HfSi7C4Ge4 (P3m1)

HfSi7C4Ge4 was derived from SnSi7C4Ge4 (P3m1; itself made from SiC by substitution) by replacing Sn by Hf.

How was it computed?
The geometry is from rev-vdW-DF2 (VASP, 520 eV cutoff) under symmetry constraints.

Computing times, on virtual CPUs of a shared server
Method | k-points | One run
rev-vdW-DF2 (VASP) | 12×12×1 | 2.9 min on 8 CPUs
LAK (VASP) | 12×12×1 | 22 min on 2 CPUs
One run is the wall time to compute the 16-atom cell from scratch, at fixed geometry with those k-points, plus any analysis of its bands, orbitals and charges, which differs between methods.

A machine-learned potential finds that this structure, once disturbed, distorts and gains at least 133 meV per atom. The density of states is a broadened average over interpolated bands, and can be 20% or more from the value at the Fermi level itself. The formation energy's elemental references include diamond-cubic C.

Where are the atoms?
The crystal is trigonal (P3m1). Its primitive cell in extended XYZ format, in Å:
16
Lattice="3.0482 0 0 -1.5241 2.6398 0 0 0 30.1076" pbc="T T T"
C 1.524 0.88 26.575
C 0 0 18.516
C 0 1.76 29.107
C 0 0 1.534
Si 0 1.76 27.197
Si 0 1.76 19.169
Si 0 0 29.729
Si 1.524 0.88 24.655
Si 1.524 0.88 11.528
Si 0 0 16.619
Si 1.524 0.88 2.162
Ge 0 1.76 9.523
Ge 1.524 0.88 4.585
Ge 0 1.76 21.692
Ge 1.524 0.88 14.096
Hf 0 1.76 6.815

What is known of its stability?
In rev-vdW-DF2 it is unstable against its elements.

What does the calculation predict?
Property | rev-vdW-DF2
Formation energy (eV/atom) | 0.132
Volume per atom (Å³) | 15.14
Density of states within 0.4 eV of E_F (states/eV per atom) | 0.29

It has no band gap in rev-vdW-DF2, and the states at the Fermi level are mainly Hf d, Ge p and Si p. The tight-binding model GFN1-xTB has no result, as it failed a test of convergence.